Relaxed structures: Sr2MnSeO6

In Sr2MnSeO6, a fraction x of the Sr atoms was replaced by Ca. Every composition used one cell of 10 atoms with 2 of these sites, and the atoms and the lattice relaxed.

Sr2MnSeO6 (I4/m), spin-polarized, not the ground state, relaxed in vdW-DF2 (VASP):
{"group": "I4/m", "cell": {"a": 5.63, "c": 8.112}, "sites": [["Mn", "2a", 0, 0, 0], ["O", "4e", 0, 0, 0.2441], ["O", "8h", 0.2058, 0.2814, 0], ["Se", "2b", 0, 0, 0.5], ["Sr", "4d", 0, 0.5, 0.25]]}

SrCaMnSeO6 (I-4), spin-polarized, not the ground state, relaxed in PBEsol (our DFT code):
{"group": "I-4", "cell": {"a": 5.386, "c": 7.809}, "sites": [["Ca", "2c", 0, 0.5, 0.25], ["Mn", "2a", 0, 0, 0], ["O", "4e", 0, 0, 0.2458], ["O", "8g", 0.1948, 0.294, 0.0108], ["Se", "2b", 0, 0, 0.5], ["Sr", "2d", 0, 0.5, 0.75]]}

SrCaMnSeO6 (I-4), spin-polarized, not the ground state, relaxed in vdW-DF2 (VASP):
{"group": "I-4", "cell": {"a": 5.55, "c": 8.085}, "sites": [["Ca", "2c", 0, 0.5, 0.25], ["Mn", "2a", 0, 0, 0], ["O", "4e", 0, 0, 0.2446], ["O", "8g", 0.1873, 0.2981, 0.0117], ["Se", "2b", 0, 0, 0.5], ["Sr", "2d", 0, 0.5, 0.75]]}

SrCaMnSeO6 (I-4), spin-polarized, not the ground state, relaxed in HSE06 (our DFT code):
{"group": "I-4", "cell": {"a": 5.404, "c": 7.795}, "sites": [["Ca", "2c", 0, 0.5, 0.25], ["Mn", "2a", 0, 0, 0], ["O", "4e", 0, 0, 0.2478], ["O", "8g", 0.2024, 0.2899, 0.0091], ["Se", "2b", 0, 0, 0.5], ["Sr", "2d", 0, 0.5, 0.75]]}

Ca2MnSeO6 (I4/m), spin-polarized, not the ground state, unstable to distortion according to a learned potential, relaxed in PBEsol (our DFT code):
{"group": "I4/m", "cell": {"a": 5.319, "c": 7.763}, "sites": [["Ca", "4d", 0, 0.5, 0.25], ["Mn", "2a", 0, 0, 0], ["O", "4e", 0, 0, 0.246], ["O", "8h", 0.1826, 0.3059, 0], ["Se", "2b", 0, 0, 0.5]]}

Ca2MnSeO6 (I4/m), spin-polarized, not the ground state, unstable to distortion according to a learned potential, relaxed in HSE06 (our DFT code):
{"group": "I4/m", "cell": {"a": 5.336, "c": 7.747}, "sites": [["Ca", "4d", 0, 0.5, 0.25], ["Mn", "2a", 0, 0, 0], ["O", "4e", 0, 0, 0.2475], ["O", "8h", 0.189, 0.3023, 0], ["Se", "2b", 0, 0, 0.5]]}
